Relaxed structures: ZnS

One point defect at a time was put into ZnS: Zn vacancy; Zn interstitial; Cu interstitial. The perfect cell has 36 atoms. Its lattice was held, and the atoms relaxed.

A neutral Zn vacancy in ZnS (P63mc), 36-atom cell, spin-polarized, relaxed in r2SCAN (VASP):
{"group": "R3m", "cell": {"a": 11.42, "c": 18.742}, "sites": [["S", "3a", 0, 0, 0.0101], ["S", "3a", 0, 0, 0.3476], ["S", "3a", 0, 0, 0.68], ["S", "9b", 0.2216, 0.1108, 0.8468], ["S", "9b", 0.2218, 0.4437, 0.1806], ["S", "9b", 0.2221, 0.1111, 0.1807], ["S", "18c", 0.0007, 0.3334, 0.6806], ["Zn", "3a", 0, 0, 0.2226], ["Zn", "3a", 0, 0, 0.5552], ["Zn", "9b", 0.215, 0.1075, 0.0549], ["Zn", "9b", 0.2217, 0.4433, 0.0556], ["Zn", "9b", 0.222, 0.111, 0.7242], ["Zn", "18c", 0.0043, 0.3367, 0.5555]]}

A neutral Zn interstitial in ZnS (P63mc), 36-atom cell, relaxed in r2SCAN (VASP):
{"group": "R3m", "cell": {"a": 11.42, "c": 18.742}, "sites": [["S", "9b", 0.1014, 0.5507, 0.6289], ["S", "9b", 0.1097, 0.2193, 0.2903], ["S", "9b", 0.1106, 0.5553, 0.2907], ["S", "9b", 0.218, 0.436, 0.4526], ["S", "9b", 0.2215, 0.443, 0.7925], ["S", "9b", 0.2217, 0.1108, 0.4607], ["Zn", "3a", 0, 0, 0.901], ["Zn", "9b", 0.1088, 0.2177, 0.83], ["Zn", "9b", 0.1106, 0.2211, 0.1664], ["Zn", "9b", 0.1107, 0.2215, 0.5001], ["Zn", "9b", 0.2143, 0.1072, 0.3373], ["Zn", "9b", 0.2204, 0.4408, 0.6691], ["Zn", "9b", 0.2207, 0.4415, 0.3295]]}

A neutral Zn interstitial in ZnS (P63mc), 36-atom cell, relaxed in PBEsol (GPAW):
{"group": "R3m", "cell": {"a": 11.348, "c": 18.625}, "sites": [["S", "9b", 0.0996, 0.5498, 0.6279], ["S", "9b", 0.1099, 0.2198, 0.2903], ["S", "9b", 0.1107, 0.5554, 0.2914], ["S", "9b", 0.2187, 0.4375, 0.4539], ["S", "9b", 0.2215, 0.1108, 0.461], ["S", "9b", 0.2221, 0.1111, 0.1247], ["Zn", "3a", 0, 0, 0.8998], ["Zn", "9b", 0.1106, 0.2211, 0.1662], ["Zn", "9b", 0.1107, 0.2214, 0.8304], ["Zn", "9b", 0.1108, 0.2216, 0.5008], ["Zn", "9b", 0.2134, 0.1067, 0.3375], ["Zn", "9b", 0.2208, 0.4415, 0.3305], ["Zn", "9b", 0.2214, 0.4428, 0.6674]]}

A neutral Cu interstitial in ZnS (P63mc), 36-atom cell, spin-polarized, relaxed in r2SCAN (VASP):
{"group": "R3m", "cell": {"a": 11.42, "c": 18.742}, "sites": [["Cu", "3a", 0, 0, 0.9176], ["S", "9b", 0.106, 0.553, 0.6271], ["S", "9b", 0.1104, 0.2209, 0.2895], ["S", "9b", 0.111, 0.2221, 0.6233], ["S", "9b", 0.2197, 0.4393, 0.4538], ["S", "9b", 0.2202, 0.4404, 0.7926], ["S", "9b", 0.2219, 0.111, 0.4586], ["Zn", "9b", 0.1062, 0.2125, 0.8325], ["Zn", "9b", 0.1104, 0.2209, 0.1649], ["Zn", "9b", 0.1109, 0.2218, 0.4991], ["Zn", "9b", 0.2149, 0.1074, 0.335], ["Zn", "9b", 0.2195, 0.4391, 0.6693], ["Zn", "9b", 0.2214, 0.4427, 0.3303]]}

A neutral Cu interstitial in ZnS (P63mc), 36-atom cell, spin-polarized, relaxed in PBEsol (GPAW):
{"group": "R3m", "cell": {"a": 11.348, "c": 18.625}, "sites": [["Cu", "3a", 0, 0, 0.9173], ["S", "9b", 0.105, 0.5525, 0.6263], ["S", "9b", 0.1106, 0.2213, 0.2895], ["S", "9b", 0.111, 0.2221, 0.6237], ["S", "9b", 0.2202, 0.4404, 0.4548], ["S", "9b", 0.2207, 0.4414, 0.7919], ["S", "9b", 0.2219, 0.111, 0.4589], ["Zn", "9b", 0.1078, 0.2155, 0.8323], ["Zn", "9b", 0.1105, 0.2209, 0.1651], ["Zn", "9b", 0.1109, 0.2218, 0.4995], ["Zn", "9b", 0.2142, 0.1071, 0.3352], ["Zn", "9b", 0.2202, 0.4405, 0.6683], ["Zn", "9b", 0.2215, 0.443, 0.3309]]}
